Relaxed structures: Zn4SnSiO8

In Zn4SnSiO8, every Zn atom was replaced by Mg or Cd. Each began in the structure of Zn4SnSiO8, and the atoms and the lattice relaxed within its symmetry.

Zn4SnSiO8 (F-43m), relaxed in PBE+D3(BJ) (GPAW):
{"group": "F-43m", "cell": {"a": 8.466}, "sites": [["O", "16e", 0.1333, 0.1333, 0.6333], ["O", "16e", 0.1342, 0.1342, 0.1342], ["Si", "4c", 0.25, 0.25, 0.25], ["Sn", "4b", 0, 0, 0.5], ["Zn", "16e", 0.1243, 0.1243, 0.8757]]}

Zn4SnSiO8 (F-43m), relaxed in LAK (VASP):
{"group": "F-43m", "cell": {"a": 8.491}, "sites": [["O", "16e", 0.1326, 0.1326, 0.6326], ["O", "16e", 0.1356, 0.1356, 0.1356], ["Si", "4c", 0.25, 0.25, 0.25], ["Sn", "4b", 0, 0, 0.5], ["Zn", "16e", 0.1245, 0.1245, 0.8755]]}

Zn4SnSiO8 (F-43m), relaxed in PBE+D3 (CP2K):
{"group": "F-43m", "cell": {"a": 8.514}, "sites": [["O", "16e", 0.1337, 0.1337, 0.6337], ["O", "16e", 0.1351, 0.1351, 0.1351], ["Si", "4c", 0.25, 0.25, 0.25], ["Sn", "4b", 0, 0, 0.5], ["Zn", "16e", 0.1241, 0.1241, 0.8759]]}

Mg4SnSiO8 (F-43m), relaxed in PBE+D3(BJ) (GPAW):
{"group": "F-43m", "cell": {"a": 8.377}, "sites": [["Mg", "16e", 0.1258, 0.1258, 0.8742], ["O", "16e", 0.1324, 0.1324, 0.1324], ["O", "16e", 0.134, 0.134, 0.634], ["Si", "4c", 0.25, 0.25, 0.25], ["Sn", "4b", 0, 0, 0.5]]}

Mg4SnSiO8 (F-43m), relaxed in LAK (VASP):
{"group": "F-43m", "cell": {"a": 8.358}, "sites": [["Mg", "16e", 0.1264, 0.1264, 0.8736], ["O", "16e", 0.1332, 0.1332, 0.1332], ["O", "16e", 0.1339, 0.1339, 0.6339], ["Si", "4c", 0.25, 0.25, 0.25], ["Sn", "4b", 0, 0, 0.5]]}

Mg4SnSiO8 (F-43m), relaxed in PBE+D3 (CP2K):
{"group": "F-43m", "cell": {"a": 8.454}, "sites": [["Mg", "16e", 0.126, 0.126, 0.874], ["O", "16e", 0.1334, 0.1334, 0.1334], ["O", "16e", 0.1338, 0.1338, 0.6338], ["Si", "4c", 0.25, 0.25, 0.25], ["Sn", "4b", 0, 0, 0.5]]}

Cd4SnSiO8 (F-43m), relaxed in r2SCAN (VASP):
{"group": "F-43m", "cell": {"a": 8.977}, "sites": [["Cd", "16e", 0.1223, 0.1223, 0.8777], ["O", "16e", 0.1261, 0.1261, 0.6261], ["O", "16e", 0.1423, 0.1423, 0.1423], ["Si", "4c", 0.25, 0.25, 0.25], ["Sn", "4b", 0, 0, 0.5]]}

Cd4SnSiO8 (F-43m), relaxed in PBE+D3(BJ) (GPAW):
{"group": "F-43m", "cell": {"a": 8.996}, "sites": [["Cd", "16e", 0.1224, 0.1224, 0.8776], ["O", "16e", 0.1264, 0.1264, 0.6264], ["O", "16e", 0.1415, 0.1415, 0.1415], ["Si", "4c", 0.25, 0.25, 0.25], ["Sn", "4b", 0, 0, 0.5]]}

Cd4SnSiO8 (F-43m), relaxed in LAK (VASP):
{"group": "F-43m", "cell": {"a": 9.057}, "sites": [["Cd", "16e", 0.1225, 0.1225, 0.8775], ["O", "16e", 0.1252, 0.1252, 0.6252], ["O", "16e", 0.1432, 0.1432, 0.1432], ["Si", "4c", 0.25, 0.25, 0.25], ["Sn", "4b", 0, 0, 0.5]]}

Cd4SnSiO8 (F-43m), relaxed in PBE+D3 (CP2K):
{"group": "F-43m", "cell": {"a": 9.057}, "sites": [["Cd", "16e", 0.1219, 0.1219, 0.8781], ["O", "16e", 0.1267, 0.1267, 0.6267], ["O", "16e", 0.1424, 0.1424, 0.1424], ["Si", "4c", 0.25, 0.25, 0.25], ["Sn", "4b", 0, 0, 0.5]]}
